Relaxed structures: GaAl5As5Sb

In GaAl5As5Sb, one As atom in 20 (site 5 of 5) was replaced by Se or Sn. All runs used one cell of 48 atoms, in which the atoms and the lattice relaxed.

GaAl5As5Sb (Pm), relaxed in r2SCAN:
{"group": "Pm", "cell": {"a": 7.051, "b": 4.071, "c": 9.97, "beta": 90.05}, "sites": [["Al", "1a", 0.3325, 0, 0.6814], ["Al", "1a", 0.6818, 0, 0.3286], ["Al", "1a", 0.998, 0, 0.9966], ["Al", "1b", 0.5021, 0.5, 0.0042], ["Al", "1b", 0.8335, 0.5, 0.666], ["As", "1a", 0.6698, 0, 0.0827], ["As", "1a", 0.9962, 0, 0.7499], ["As", "1b", 0.1639, 0.5, 0.0765], ["As", "1b", 0.5033, 0.5, 0.7566], ["As", "1b", 0.8324, 0.5, 0.4165], ["Ga", "1b", 0.1529, 0.5, 0.3236], ["Sb", "1a", 0.3337, 0, 0.4174]]}

GaAl5As5Sb (Pm), relaxed in PBEsol:
{"group": "Pm", "cell": {"a": 7.042, "b": 4.067, "c": 9.957, "beta": 90.04}, "sites": [["Al", "1a", 0.3326, 0, 0.6815], ["Al", "1a", 0.6817, 0, 0.3286], ["Al", "1a", 0.998, 0, 0.9965], ["Al", "1b", 0.502, 0.5, 0.0044], ["Al", "1b", 0.8335, 0.5, 0.6659], ["As", "1a", 0.6697, 0, 0.0826], ["As", "1a", 0.996, 0, 0.7497], ["As", "1b", 0.1639, 0.5, 0.0766], ["As", "1b", 0.5034, 0.5, 0.7566], ["As", "1b", 0.8326, 0.5, 0.4165], ["Ga", "1b", 0.153, 0.5, 0.3236], ["Sb", "1a", 0.3337, 0, 0.4175]]}

GaAl5As5Sb (Pm), relaxed in r2SCAN+D3(BJ):
{"group": "Pm", "cell": {"a": 7.018, "b": 4.052, "c": 9.924, "beta": 90.05}, "sites": [["Al", "1a", 0.3325, 0, 0.6816], ["Al", "1a", 0.6819, 0, 0.3286], ["Al", "1a", 0.998, 0, 0.9965], ["Al", "1b", 0.5021, 0.5, 0.0043], ["Al", "1b", 0.8334, 0.5, 0.666], ["As", "1a", 0.6698, 0, 0.0826], ["As", "1a", 0.996, 0, 0.7498], ["As", "1b", 0.1639, 0.5, 0.0763], ["As", "1b", 0.5034, 0.5, 0.7567], ["As", "1b", 0.8324, 0.5, 0.4166], ["Ga", "1b", 0.1529, 0.5, 0.3235], ["Sb", "1a", 0.3338, 0, 0.4176]]}

Se substituting for As (site 5 of 5) in GaAl5As5Sb (Pm), 1 in 20, relaxed in r2SCAN:
48
Lattice="-7.0594 8.1267 -0.001 -7.0594 -8.1267 -0.001 -7.058 0 9.9827" pbc="T T T"
Al -7.076 -4.051 0.028
Al -7.07 0.005 0.032
Al -7.07 4.058 0.032
Al -7.076 8.114 0.028
As -10.555 -2.038 2.417
As -3.496 -2.025 2.418
Se -10.568 2.032 2.42
As -3.505 2.032 2.421
As -7.094 -4.07 2.486
As -14.153 0.007 2.485
As -7.088 -0.009 2.492
As -7.088 4.072 2.492
Al -11.772 -4.068 3.184
Al -11.817 -0.081 3.207
Al -4.712 0.004 3.185
Al -11.817 4.144 3.207
Al -8.245 -6.095 3.342
Al -8.232 -2.036 3.345
Al -8.232 6.1 3.345
Al -8.133 2.032 3.378
Sb -11.762 -4.061 5.811
As -15.299 -2.02 5.825
As -8.24 -2.043 5.826
Sb -11.752 0.01 5.817
Sb -4.703 -0.002 5.812
As -15.305 2.032 5.826
As -8.247 2.032 5.834
Sb -11.752 4.053 5.817
Al -9.314 -4.07 6.707
Ga -13.038 -2.029 6.749
Al -16.373 0.006 6.706
Al -9.298 -0.012 6.703
Al -9.298 4.075 6.703
Ga -13.038 6.092 6.749
Ga -13.032 -6.095 6.755
Ga -13.049 2.032 6.754
As -12.97 -6.095 9.23
As -16.446 -4.063 9.151
As -12.959 -2.024 9.218
As -16.448 -0.005 9.166
As -9.387 0 9.152
As -12.955 2.032 9.217
As -16.448 4.068 9.166
As -12.959 6.087 9.218
Al -17.646 2.032 9.848
Al -17.638 -2.039 9.932
Al -10.579 -2.024 9.933
Al -10.569 2.032 9.935

Se substituting for As (site 5 of 5) in GaAl5As5Sb (Pm), 1 in 20, relaxed in PBEsol:
48
Lattice="-7.0521 8.1249 -0.0035 -7.0521 -8.1249 -0.0035 -7.0471 0 9.9613" pbc="T T T"
Al -7.068 -4.048 0.024
Al -7.062 0.006 0.029
Al -7.062 4.057 0.029
Al -7.068 8.111 0.024
As -10.541 -2.04 2.409
As -3.489 -2.023 2.412
Se -10.554 2.031 2.415
As -3.5 2.031 2.417
As -7.086 -4.071 2.48
As -14.138 0.009 2.476
As -7.082 -0.012 2.486
As -7.082 4.074 2.486
Al -11.76 -4.067 3.171
Al -11.799 -0.077 3.193
Al -4.708 0.005 3.174
Al -11.799 4.139 3.193
Al -8.236 -6.094 3.332
Al -8.223 -2.039 3.337
Al -8.223 6.101 3.337
Al -8.13 2.031 3.365
Sb -11.748 -4.06 5.796
As -15.28 -2.017 5.811
As -8.228 -2.045 5.814
Sb -11.736 0.012 5.804
Sb -4.696 -0.002 5.799
As -15.287 2.031 5.81
As -8.235 2.031 5.823
Sb -11.736 4.05 5.804
Ga -13.016 -6.094 6.736
Al -9.303 -4.07 6.693
Ga -13.021 -2.027 6.729
Al -16.355 0.008 6.69
Al -9.284 -0.013 6.686
Ga -13.034 2.031 6.738
Al -9.284 4.075 6.686
Ga -13.021 6.09 6.729
As -16.426 -4.063 9.13
As -16.429 -0.006 9.147
As -9.374 0 9.134
As -16.429 4.068 9.147
As -12.957 -6.094 9.205
As -12.943 -2.023 9.191
As -12.937 2.031 9.195
As -12.943 6.085 9.191
Al -17.626 2.031 9.827
Al -17.618 -2.04 9.904
Al -10.566 -2.022 9.908
Al -10.554 2.031 9.911

Se substituting for As (site 5 of 5) in GaAl5As5Sb (Pm), 1 in 20, relaxed in r2SCAN+D3(BJ):
48
Lattice="-7.0254 8.0891 -0.0014 -7.0254 -8.0891 -0.0014 -7.0234 0 9.9345" pbc="T T T"
Al -7.042 -4.032 0.028
Al -7.036 0.005 0.032
Al -7.036 4.04 0.032
Al -7.042 8.077 0.028
As -10.503 -2.029 2.404
As -3.477 -2.016 2.406
Se -10.515 2.022 2.407
As -3.487 2.022 2.409
As -7.059 -4.053 2.474
As -14.085 0.008 2.473
As -7.055 -0.009 2.48
As -7.055 4.054 2.48
Al -11.716 -4.049 3.166
Al -11.758 -0.079 3.189
Al -4.691 0.004 3.167
Al -11.758 4.123 3.189
Al -8.206 -6.067 3.325
Al -8.192 -2.028 3.329
Al -8.192 6.073 3.329
Al -8.096 2.022 3.361
Sb -11.705 -4.043 5.782
As -15.226 -2.01 5.796
As -8.201 -2.034 5.797
Sb -11.694 0.011 5.788
Sb -4.68 -0.002 5.783
As -15.232 2.022 5.796
As -8.208 2.022 5.805
Sb -11.694 4.033 5.788
Ga -12.97 -6.067 6.724
Al -9.268 -4.051 6.676
Ga -12.975 -2.019 6.717
Al -16.293 0.007 6.674
Al -9.251 -0.012 6.67
Ga -12.987 2.022 6.723
Al -9.251 4.056 6.67
Ga -12.975 6.063 6.717
As -16.366 -4.045 9.107
As -16.368 -0.005 9.123
As -9.341 0 9.108
As -16.368 4.049 9.123
As -12.907 -6.067 9.187
As -12.895 -2.015 9.173
As -12.892 2.022 9.174
As -12.895 6.059 9.173
Al -17.56 2.022 9.799
Al -17.552 -2.03 9.882
Al -10.527 -2.014 9.884
Al -10.517 2.022 9.886

Sn substituting for As (site 5 of 5) in GaAl5As5Sb (Pm), 1 in 20, relaxed in r2SCAN:
48
Lattice="-7.1017 8.1494 0.0114 -7.1017 -8.1494 0.0114 -7.1178 0 10.0158" pbc="T T T"
Al -7.108 0 0.047
Al -7.108 4.074 0.047
Al -7.129 -4.079 0.059
Al -14.231 0.004 0.071
As -3.535 -2.02 2.439
As -3.524 2.037 2.437
As -7.207 -4.043 2.521
As -10.637 -2.055 2.451
As -14.309 -0.032 2.532
As -7.074 -0.013 2.511
Sn -10.642 2.037 2.508
As -7.074 4.087 2.511
Al -11.814 -4.078 3.197
Al -11.946 -0.103 3.213
Al -4.712 0.003 3.185
Al -11.946 4.178 3.213
Al -8.311 -1.998 3.343
Al -8.311 6.073 3.343
Al -8.296 -6.112 3.355
Al -8.17 2.037 3.367
Sb -11.829 -4.081 5.846
As -15.392 -2.061 5.848
As -8.291 -2.014 5.836
Sb -4.727 0.006 5.835
Sb -11.857 -0.03 5.854
As -15.4 2.037 5.86
As -8.275 2.037 5.862
Sb -11.857 4.105 5.854
Al -9.352 -4.055 6.715
Al -16.453 -0.02 6.726
Al -9.378 0.007 6.727
Al -9.378 4.067 6.727
Ga -13.136 -6.112 6.82
Ga -13.145 -2.062 6.825
Ga -13.13 2.037 6.784
Ga -13.145 6.137 6.825
As -16.568 -4.076 9.197
As -16.541 -0.021 9.172
As -9.466 0.001 9.186
As -16.541 4.096 9.172
As -13.052 -6.112 9.272
As -13.054 -2.051 9.281
As -13.049 2.037 9.253
As -13.054 6.126 9.281
Al -17.73 2.037 9.897
Al -17.753 -2.034 9.993
Al -10.652 -2.041 9.981
Al -10.653 2.037 9.977

Sn substituting for As (site 5 of 5) in GaAl5As5Sb (Pm), 1 in 20, relaxed in PBEsol:
48
Lattice="-7.0891 8.1368 0.0126 -7.0891 -8.1368 0.0126 -7.1069 0 10.006" pbc="T T T"
Al -7.096 0.001 0.047
Al -7.096 4.067 0.047
Al -7.116 -4.075 0.063
Al -14.205 0.007 0.075
As -10.618 -2.048 2.45
As -3.529 -2.02 2.437
As -3.517 2.034 2.435
As -7.2 -4.036 2.522
As -14.29 -0.032 2.534
As -7.061 -0.011 2.509
Sn -10.623 2.034 2.504
As -7.061 4.079 2.509
Al -11.791 -4.071 3.196
Al -11.928 -0.101 3.211
Al -4.701 0.003 3.183
Al -11.928 4.169 3.211
Al -8.298 -1.99 3.341
Al -8.298 6.058 3.341
Al -8.283 -6.103 3.356
Al -8.157 2.034 3.366
Sb -11.811 -4.075 5.841
As -15.363 -2.06 5.841
As -8.274 -2.008 5.828
Sb -11.84 -0.034 5.846
Sb -4.722 0.007 5.828
Sb -11.84 4.102 5.846
As -15.374 2.034 5.857
As -8.261 2.034 5.853
Al -9.336 -4.046 6.706
Al -16.425 -0.023 6.719
Al -9.364 0.009 6.72
Al -9.364 4.06 6.72
Ga -13.115 -6.103 6.821
Ga -13.123 -2.06 6.826
Ga -13.105 2.034 6.778
Ga -13.123 6.128 6.826
As -16.54 -4.069 9.189
As -16.513 -0.021 9.162
As -9.451 0.001 9.177
As -13.026 2.034 9.242
As -16.513 4.089 9.162
As -13.025 -6.103 9.266
As -13.032 -2.049 9.277
As -13.032 6.117 9.277
Al -17.695 2.034 9.895
Al -17.722 -2.029 9.984
Al -10.633 -2.039 9.971
Al -10.636 2.034 9.965

Sn substituting for As (site 5 of 5) in GaAl5As5Sb (Pm), 1 in 20, relaxed in r2SCAN+D3(BJ):
48
Lattice="-7.0691 8.1104 0.0118 -7.0691 -8.1104 0.0118 -7.0857 0 9.9689" pbc="T T T"
Al -7.075 0.001 0.047
Al -7.075 4.055 0.047
Al -7.097 -4.059 0.06
Al -14.166 0.004 0.072
As -10.588 -2.044 2.439
As -3.518 -2.011 2.427
As -3.507 2.028 2.425
As -7.178 -4.023 2.51
As -14.247 -0.032 2.522
As -7.041 -0.013 2.5
Sn -10.592 2.028 2.5
As -7.041 4.068 2.5
Al -11.759 -4.059 3.181
Al -11.895 -0.103 3.196
Al -4.69 0.004 3.17
Al -11.895 4.159 3.196
Al -8.259 -6.083 3.34
Al -8.275 -1.987 3.328
Al -8.275 6.042 3.328
Al -8.13 2.028 3.353
Sb -11.775 -4.062 5.819
As -15.322 -2.051 5.82
As -8.253 -2.004 5.808
Sb -11.803 -0.031 5.824
Sb -4.705 0.006 5.807
As -15.33 2.028 5.833
As -8.237 2.028 5.834
Sb -11.803 4.086 5.824
Al -9.308 -4.035 6.683
Al -16.377 -0.02 6.695
Al -9.335 0.008 6.695
Al -9.335 4.047 6.695
Ga -13.077 -6.083 6.793
Ga -13.086 -2.053 6.796
Ga -13.07 2.028 6.753
Ga -13.086 6.108 6.796
As -16.465 -0.021 9.13
As -9.424 0.001 9.142
As -16.465 4.076 9.13
As -12.991 -6.083 9.233
As -16.493 -4.057 9.154
As -12.994 -2.041 9.24
As -12.989 2.028 9.211
As -12.994 6.097 9.24
Al -17.672 -2.024 9.946
Al -10.603 -2.031 9.934
Al -17.647 2.028 9.853
Al -10.605 2.028 9.929
